Computed properties of SrGeSO6 (P312)

This crystal was derived from SrGeTeO6 (P312) by replacing Te by S.

How was it computed?
Structure relaxed by r2SCAN in our DFT code. Also run on that structure: G0W0@r2SCAN (VASP). Relaxed separately: PBEsol (our DFT code).

Computing times, on virtual CPUs of a shared Intel Xeon server
Method | k-points | One run
r2SCAN (our DFT code) | 6×6×5 | 39 s on 1 CPU
PBEsol (our DFT code) | 6×6×5 | 31 s on 1 CPU
rMGGAC (VASP) | 6×6×5 | not given
HSE06 (VASP) | 4×4×3 | not given
DD-r2SCANH (our DFT code) | 4×4×3 | 1.7 min on 1 CPU
G0W0@r2SCAN (VASP) | 4×4×3 | not given
evGW0@r2SCAN (VASP) | 3×3×2 | not given
G0W0+BSE (VASP) | 6×6×5 | not given
One run is the wall time to compute the 9-atom cell from scratch, at fixed geometry with those k-points, plus any analysis of its bands, orbitals and charges, which differs between methods. One run of DD-r2SCANH (our DFT code) leaves out the run for its permittivity. The time of a method with +BSE in its name includes its semilocal bands and screening, but not the run whose gap it borrows.

The G0W0@r2SCAN gap is rough, as its basis and k-mesh aren't fully converged. The formation energy's elemental references include the S8 molecule.

Where are the atoms?
The crystal is trigonal (P312). Its primitive cell in fractional coordinates:
a, b, c = 4.753, 4.753, 5.402 Å; α, β, γ = 90°, 90°, 120°
O 0.9685 0.3651 0.6818
O 0.6349 0.6033 0.6818
O 0.3967 0.0315 0.6818
O 0.6349 0.0315 0.3182
O 0.3967 0.3651 0.3182
O 0.9685 0.6033 0.3182
Ge 0.3333 0.6667 0.5
Sr 0 0 0
S 0.6667 0.3333 0.5

What is known of its stability?
At 0 K, r2SCAN finds no imaginary vibration at the zone centre.

What does the calculation predict?
Property | r2SCAN | G0W0@r2SCAN | PBEsol
Band gap (eV) | 4.49 | 6.50 | 3.80
Formation energy (eV/atom) | −1.819 | n/a | −1.801
Volume per atom (Å³) | 11.75 | n/a | 11.72
Mean static permittivity | 10.0 | n/a | 10.6
Bulk modulus (GPa) | n/a | n/a | 128
Harmonic-mean electron mass (m_e) | 0.505 | n/a | 0.497

In r2SCAN the gap is indirect; the valence edge is mainly O p. The self-consistent evGW0@r2SCAN in the program VASP gives a band gap of 6.79 eV. AFQMC in our DFT code has no result, as its inner shells' bands lie among the outer ones, which alone are walked. Excitons were added by the Bethe-Salpeter equation (G0W0+BSE, in VASP), on r2SCAN bands moved rigidly to the gap of G0W0@r2SCAN. In tests, such excitons' binding energies lay 10 to 90% above those of published calculations. The ions are held still. In a polar crystal their screening weakens the real binding, at times severalfold if it is well under 1 eV. The equation's k-mesh and limited bands can put its refractive index 5% off, or 10% near the absorption edge. Too narrow a borrowed gap puts the excitons too low by as much, and an index too high. In G0W0+BSE, the lowest direct exciton's binding energy is 1.30 eV and the mean refractive index at 589 nm is 1.79. The binding energy counts from the smallest direct gap, and that exciton is dark or weak.